Relaxed structures: Cs2PtCl6

One point defect at a time was put into Cs2PtCl6: Cs vacancy; Pt vacancy. The perfect cell has 36 atoms. Its lattice was held, and the atoms relaxed.

Cs2PtCl6 (Fm-3m), relaxed in PBEsol:
{"group": "Fm-3m", "cell": {"a": 10.207}, "sites": [["Cl", "24e", 0, 0, 0.2277], ["Cs", "8c", 0.25, 0.25, 0.25], ["Pt", "4a", 0, 0, 0]]}

A neutral Cs vacancy in Cs2PtCl6 (Fm-3m), 36-atom cell, spin-polarized, relaxed in PBEsol:
{"group": "P-43m", "cell": {"a": 10.207}, "sites": [["Cl", "12i", 0.0249, 0.2523, 0.2523], ["Cl", "12i", 0.2515, 0.2515, 0.4795], ["Cs", "1b", 0.5, 0.5, 0.5], ["Cs", "3c", 0, 0.5, 0.5], ["Cs", "3d", 0, 0, 0.5], ["Pt", "4e", 0.2514, 0.2514, 0.2514]]}

A neutral Pt vacancy in Cs2PtCl6 (Fm-3m), 36-atom cell, spin-polarized, relaxed in PBEsol:
{"group": "C2/m", "cell": {"a": 14.434, "b": 14.434, "c": 10.207, "beta": 90.0}, "sites": [["Cl", "4i", 0.007, 0, 0.2275], ["Cl", "4i", 0.052, 0.5, 0.1415], ["Cl", "8j", 0.1134, 0.1143, 0.9958], ["Cl", "8j", 0.1322, 0.3708, 0.011], ["Cl", "8j", 0.1338, 0.1386, 0.4942], ["Cl", "8j", 0.138, 0.3659, 0.4986], ["Cl", "8j", 0.2465, 0.2493, 0.7276], ["Cs", "4i", 0.2326, 0, 0.7416], ["Cs", "4i", 0.2475, 0.5, 0.761], ["Cs", "8j", 0.0023, 0.2514, 0.2452], ["Pt", "2a", 0, 0, 0], ["Pt", "4f", 0.25, 0.25, 0.5]]}
